Relaxed structures: TiPdIn

One point defect at a time was put into TiPdIn: Pd-on-Ti antisite; In-on-Ti antisite; N interstitial. The perfect cell has 36 atoms. Its lattice was held, and the atoms relaxed.

TiPdIn (P63/mmc), relaxed in PBEsol:
{"group": "P6_3/mmc", "cell": {"a": 4.613, "c": 5.482}, "sites": [["In", "2c", "1/3", "2/3", 0.25], ["Pd", "2d", "1/3", "2/3", 0.75], ["Ti", "2a", 0, 0, 0]]}

A neutral Pd-on-Ti antisite in TiPdIn (P63/mmc), 36-atom cell, relaxed in r2SCAN:
{"group": "P-31m", "cell": {"a": 8.04, "c": 11.085}, "sites": [["In", "6k", 0, 0.3112, 0.8808], ["In", "6k", 0, 0.3407, 0.3775], ["Pd", "1a", 0, 0, 0], ["Pd", "6k", 0, 0.3261, 0.629], ["Pd", "6k", 0, 0.3558, 0.1277], ["Ti", "1b", 0, 0, 0.5], ["Ti", "2c", "1/3", "2/3", 0], ["Ti", "2d", "1/3", "2/3", 0.5], ["Ti", "2e", 0, 0, 0.2729], ["Ti", "4h", "1/3", "2/3", 0.2394]]}

A neutral Pd-on-Ti antisite in TiPdIn (P63/mmc), 36-atom cell, relaxed in PBEsol:
{"group": "P-31m", "cell": {"a": 7.991, "c": 10.964}, "sites": [["In", "6k", 0, 0.3116, 0.881], ["In", "6k", 0, 0.3398, 0.3779], ["Pd", "1a", 0, 0, 0], ["Pd", "6k", 0, 0.3271, 0.6296], ["Pd", "6k", 0, 0.3553, 0.128], ["Ti", "1b", 0, 0, 0.5], ["Ti", "2c", "1/3", "2/3", 0], ["Ti", "2d", "1/3", "2/3", 0.5], ["Ti", "2e", 0, 0, 0.2718], ["Ti", "4h", "1/3", "2/3", 0.2402]]}

A neutral In-on-Ti antisite in TiPdIn (P63/mmc), 36-atom cell, relaxed in r2SCAN:
{"group": "P-31m", "cell": {"a": 8.04, "c": 11.085}, "sites": [["In", "1a", 0, 0, 0], ["In", "6k", 0, 0.3343, 0.8695], ["In", "6k", 0, 0.3386, 0.3728], ["Pd", "6k", 0, 0.3287, 0.622], ["Pd", "6k", 0, 0.3349, 0.1226], ["Ti", "1b", 0, 0, 0.5], ["Ti", "2c", "1/3", "2/3", 0], ["Ti", "2d", "1/3", "2/3", 0.5], ["Ti", "2e", 0, 0, 0.2703], ["Ti", "4h", "1/3", "2/3", 0.2447]]}

A neutral In-on-Ti antisite in TiPdIn (P63/mmc), 36-atom cell, relaxed in PBEsol:
{"group": "P-31m", "cell": {"a": 7.991, "c": 10.964}, "sites": [["In", "1a", 0, 0, 0], ["In", "6k", 0, 0.3343, 0.8692], ["In", "6k", 0, 0.3388, 0.372], ["Pd", "6k", 0, 0.3287, 0.6213], ["Pd", "6k", 0, 0.3348, 0.122], ["Ti", "1b", 0, 0, 0.5], ["Ti", "2c", "1/3", "2/3", 0], ["Ti", "2d", "1/3", "2/3", 0.5], ["Ti", "2e", 0, 0, 0.2706], ["Ti", "4h", "1/3", "2/3", 0.244]]}

A neutral N interstitial in TiPdIn (P63/mmc), 36-atom cell, relaxed in r2SCAN:
{"group": "Amm2", "cell": {"a": 11.085, "b": 13.926, "c": 8.04}, "sites": [["In", "2a", 0, 0, 0.6769], ["In", "2b", 0.5, 0, 0.6672], ["In", "4c", 0.2479, 0, 0.9966], ["In", "4d", 0, 0.1707, 0.1657], ["In", "4e", 0.5, 0.1692, 0.1633], ["In", "8f", 0.2489, 0.1702, 0.5063], ["N", "2b", 0.5, 0, 0.2668], ["Pd", "2a", 0, 0, 0.0083], ["Pd", "2b", 0.5, 0, 0.9919], ["Pd", "4c", 0.2498, 0, 0.6635], ["Pd", "4d", 0, 0.1636, 0.4999], ["Pd", "4e", 0.5, 0.1659, 0.4993], ["Pd", "8f", 0.2517, 0.1632, 0.1733], ["Ti", "4c", 0.104, 0, 0.3361], ["Ti", "4c", 0.3441, 0, 0.338], ["Ti", "8f", 0.124, 0.1666, 0.8362], ["Ti", "8f", 0.3723, 0.1673, 0.8335]]}

A neutral N interstitial in TiPdIn (P63/mmc), 36-atom cell, relaxed in PBEsol:
{"group": "Amm2", "cell": {"a": 10.964, "b": 13.84, "c": 7.991}, "sites": [["In", "2a", 0, 0, 0.0011], ["In", "2b", 0.5, 0, 0.9893], ["In", "4c", 0.2519, 0, 0.6689], ["In", "4d", 0, 0.1698, 0.505], ["In", "4e", 0.5, 0.1704, 0.4999], ["In", "8f", 0.251, 0.17, 0.1603], ["N", "2a", 0, 0, 0.4064], ["Pd", "2a", 0, 0, 0.6756], ["Pd", "2b", 0.5, 0, 0.6577], ["Pd", "4c", 0.2507, 0, 0.0015], ["Pd", "4d", 0, 0.1654, 0.1701], ["Pd", "4e", 0.5, 0.1639, 0.1655], ["Pd", "8f", 0.2491, 0.1637, 0.4933], ["Ti", "4c", 0.1552, 0, 0.3274], ["Ti", "4c", 0.3957, 0, 0.3295], ["Ti", "8f", 0.1278, 0.1672, 0.8336], ["Ti", "8f", 0.376, 0.1665, 0.8298]]}
